Relaxed structures: Rb2O

The crystal structure of Rb2O was changed from Fm-3m to R-3m, P63/mmc or P3. The composition was held, and the atoms and the lattice relaxed within each structure's symmetry.

Rb2O (Fm-3m), relaxed in SCAN+rVV10 (VASP):
{"group": "Fm-3m", "cell": {"a": 6.701}, "sites": [["O", "4a", 0, 0, 0], ["Rb", "8c", 0.25, 0.25, 0.25]]}

Rb2O (R-3m), relaxed in PBEsol (VASP):
{"group": "R-3m", "cell": {"a": 4.187, "c": 37.35}, "sites": [["O", "6c", 0, 0, 0.4098], ["Rb", "6c", 0, 0, 0.1111], ["Rb", "6c", 0, 0, 0.2907]]}

Rb2O (P63/mmc), relaxed in PBEsol (VASP) (doubtful):
{"group": "P6_3/mmc", "cell": {"a": 4.148, "c": 14.489}, "sites": [["O", "2a", 0, 0, 0], ["Rb", "4f", "1/3", "2/3", 0.0902]]}

Rb2O (P63/mmc), relaxed in SCAN+rVV10 (VASP) (doubtful: it relaxed to a cell whose proportions differ from the given one's by over 8%):
{"group": "P6_3/mmc", "cell": {"a": 4.164, "c": 13.12}, "sites": [["O", "2a", 0, 0, 0], ["Rb", "4f", "1/3", "2/3", 0.0993]]}

Rb2O (P-3m1), relaxed in PBEsol (VASP) (doubtful):
{"group": "P-3m1", "cell": {"a": 4.155, "c": 6.657}, "sites": [["O", "1b", 0, 0, 0.5], ["Rb", "2d", "1/3", "2/3", 0.6954]]}
